Relaxed structures: Sn2TiO4

In Sn2TiO4, one Sn atom in 8 was replaced by Mo or Pt. All runs used one cell of 28 atoms, in which the atoms and the lattice relaxed.

Sn2TiO4 (P42/mbc), relaxed in vdW-DF-C09 (SIESTA):
{"group": "P4_2/mbc", "cell": {"a": 8.514, "c": 5.953}, "sites": [["O", "8g", 0.1628, 0.3372, 0.25], ["O", "8h", 0.0939, 0.6233, 0], ["Sn", "8h", 0.1456, 0.157, 0], ["Ti", "4d", 0, 0.5, 0.25]]}

Mo substituting for Sn in Sn2TiO4 (P42/mbc), 1 in 8, spin-polarized, relaxed in r2SCAN (our DFT code):
28
Lattice="0 0 5.9487 8.0336 0.035 0 0.0401 8.879 0" pbc="T T T"
O 2.997 0.97 0
Mo 1.171 1.907 0
Sn 5.228 2.915 0
O 7.38 3.249 0
O 0.879 5.441 0
Sn 2.954 5.961 0
Sn 7.012 7.412 0
O 4.908 7.918 0
O 5.318 1.448 1.489
Ti 8.033 4.514 1.539
O 6.699 5.915 1.461
O 2.705 7.425 1.494
Ti 4.008 8.877 1.49
O 1.394 2.976 1.575
O 2.958 0.848 2.974
Sn 6.804 1.459 2.974
Sn 2.975 2.992 2.974
O 6.969 3.624 2.974
O 1.07 5.293 2.974
Sn 5.207 5.899 2.974
Sn 1.227 7.453 2.974
O 5.053 8.057 2.974
O 1.394 2.976 4.374
Ti 8.033 4.514 4.41
O 5.318 1.448 4.46
O 6.699 5.915 4.487
O 2.705 7.425 4.455
Ti 4.008 8.877 4.459

Mo substituting for Sn in Sn2TiO4 (P42/mbc), 1 in 8, spin-polarized, relaxed in PBEsol (our DFT code) (doubtful):
28
Lattice="0 0 5.9326 7.7541 0.0312 0 0.0342 8.9318 0" pbc="T T T"
O 2.83 0.964 0
Mo 1.085 1.95 0
Sn 4.915 2.928 0
O 7.067 3.325 0
O 0.907 5.403 0
Sn 2.989 6.015 0
Sn 6.858 7.484 0
O 4.757 7.982 0
O 6.463 5.936 1.449
O 5.127 1.468 1.499
Ti 7.75 4.539 1.518
O 2.593 7.457 1.499
Ti 3.854 8.931 1.493
O 1.345 2.972 1.574
O 2.795 0.825 2.966
Sn 6.666 1.452 2.966
Sn 2.983 2.973 2.966
O 6.734 3.662 2.966
O 1.031 5.293 2.966
Sn 4.942 5.958 2.966
Sn 1.085 7.503 2.966
O 4.916 8.125 2.966
O 5.127 1.468 4.433
O 1.345 2.972 4.358
Ti 7.75 4.539 4.414
O 2.593 7.457 4.433
Ti 3.854 8.931 4.44
O 6.463 5.936 4.484

Pt substituting for Sn in Sn2TiO4 (P42/mbc), 1 in 8, relaxed in r2SCAN (our DFT code):
28
Lattice="0 0 5.9006 8.7328 -0.2488 0 -0.2483 8.6 0" pbc="T T T"
O 3.577 0.666 0
Pt 2.06 1.907 0
Sn 5.438 2.642 0
O 7.526 3.246 0
O 0.643 5.329 0
Sn 2.841 5.476 0
Sn 7.262 7.116 0
O 5.12 7.341 0
O 1.023 2.891 1.369
Ti 8.426 4.138 1.436
O 5.78 1.19 1.475
O 7.172 5.609 1.5
O 2.848 6.908 1.483
Ti 4.218 8.34 1.503
O 3.433 0.445 2.95
Sn 7.287 1.097 2.95
Sn 2.403 3.294 2.95
O 7.467 3.3 2.95
O 0.911 5.013 2.95
Sn 5.66 5.388 2.95
Sn 1.421 7.34 2.95
O 5.282 7.518 2.95
O 5.78 1.19 4.426
O 7.172 5.609 4.4
O 2.848 6.908 4.417
Ti 4.218 8.34 4.398
O 1.023 2.891 4.532
Ti 8.426 4.138 4.464

Pt substituting for Sn in Sn2TiO4 (P42/mbc), 1 in 8, relaxed in PBEsol (our DFT code):
28
Lattice="0 0 5.8877 8.8085 -0.2336 0 -0.242 8.3714 0" pbc="T T T"
O 3.659 0.731 0
Pt 2.114 1.876 0
Sn 5.509 2.63 0
O 7.61 3.16 0
O 0.661 5.2 0
Sn 2.871 5.287 0
Sn 7.28 7.008 0
O 5.128 7.117 0
O 0.998 2.757 1.372
Ti 8.516 4.044 1.432
O 5.847 1.166 1.468
O 7.252 5.496 1.503
O 2.874 6.735 1.481
Ti 4.256 8.128 1.506
O 3.472 0.512 2.944
Sn 7.354 1.02 2.944
Sn 2.429 3.111 2.944
O 7.542 3.216 2.944
O 0.915 4.905 2.944
Sn 5.742 5.175 2.944
Sn 1.424 7.158 2.944
O 5.304 7.31 2.944
O 5.847 1.166 4.42
O 7.252 5.496 4.385
O 2.874 6.735 4.406
Ti 4.256 8.128 4.382
O 0.998 2.757 4.516
Ti 8.516 4.044 4.456

Pt substituting for Sn in Sn2TiO4 (P42/mbc), 1 in 8, relaxed in vdW-DF-C09 (SIESTA):
28
Lattice="0 0 5.9205 8.9846 -0.2091 0 -0.2291 8.152 0" pbc="T T T"
O 3.817 0.841 0
Pt 2.118 1.793 0
Sn 5.665 2.658 0
O 7.816 3.062 0
O 0.697 5.068 0
Sn 2.952 5.09 0
O 5.185 6.898 0
Sn 7.397 6.973 0
O 0.947 2.56 1.427
Ti 8.711 3.967 1.441
O 5.994 1.133 1.469
O 7.435 5.404 1.516
O 2.943 6.595 1.496
Ti 4.352 7.939 1.51
O 3.547 0.625 2.96
Sn 7.555 0.945 2.96
Sn 2.515 2.912 2.96
O 7.705 3.152 2.96
O 0.91 4.799 2.96
Sn 5.881 4.966 2.96
Sn 1.427 7.041 2.96
O 5.38 7.128 2.96
O 7.435 5.404 4.405
O 2.943 6.595 4.425
Ti 4.352 7.939 4.41
O 5.994 1.133 4.452
O 0.947 2.56 4.493
Ti 8.711 3.967 4.479
